Monoclinic Mg2Y2Rh4Sn3Si from first principles

Mg2Y2Rh4Sn3Si was built from MgYRh2Ge2 (P-3m1) by replacing Ge by Sn, then replacing 25% of the Sn by Si in an ordered pattern.

Method
The geometry is from r2SCAN (our DFT code, 500 eV cutoff) under symmetry constraints. Single-point runs followed with the hybrid HSE06 (our DFT code). Values from PBEsol (our DFT code) follow a separate relaxation.

Computing times, on virtual CPUs of a shared AMD EPYC server
Method | k-points | One run
r2SCAN (our DFT code) | 8×8×8 | 5.2 min on 2 CPUs
r2SCAN (VASP) | 8×8×8 | not given
PBEsol (our DFT code) | 8×8×8 | 3 min on 2 CPUs
HSE06 (our DFT code) | 8×8×8 | 2.6 min on 16 CPUs
One run is the wall time to compute the 12-atom cell from scratch, at fixed geometry with those k-points, plus any analysis of its bands, orbitals and charges, which differs between methods.

HSE06 tends to make a metal's bands too wide and its moments too large, so a GGA is often nearer to measurement. The density of states is a broadened average over interpolated bands, and can be 20% or more from the value at the Fermi level itself.

Structure
{"space_group": "Cm (No. 8)", "abc_angstrom": [15.851, 4.368, 7.601], "angles": [90, 118.48, 90], "sites": [["Mg", "2a", 0.2519, 0, 0.2512], ["Mg", "2a", 0.751, 0, 0.7524], ["Si", "2a", 0.3585, 0, 0.6889], ["Sn", "2a", 0.8738, 0, 0.2079], ["Sn", "2a", 0.6246, 0, 0.2957], ["Sn", "2a", 0.1332, 0, 0.7978], ["Y", "2a", 0.9896, 0, 0.9661], ["Y", "2a", 0.4952, 0, 0.521], ["Rh", "2a", 0.1892, 0, 0.5199], ["Rh", "2a", 0.6805, 0, 0.0187], ["Rh", "2a", 0.825, 0, 0.5058], ["Rh", "2a", 0.3275, 0, 0.9744]]}

Properties
Property | r2SCAN | HSE06 | PBEsol
Formation energy (eV/atom) | −0.770 | n/a | −0.740
Volume per atom (Å³) | 19.28 | n/a | 18.78
Density of states within 0.4 eV of E_F (states/eV per atom) | 0.45 | 0.38 | 0.49

It has no band gap in r2SCAN. It has none in HSE06 either.

Stability
At 0 K, the machine-learned potential PET-OMat-S finds no imaginary vibration in a supercell of 24 atoms.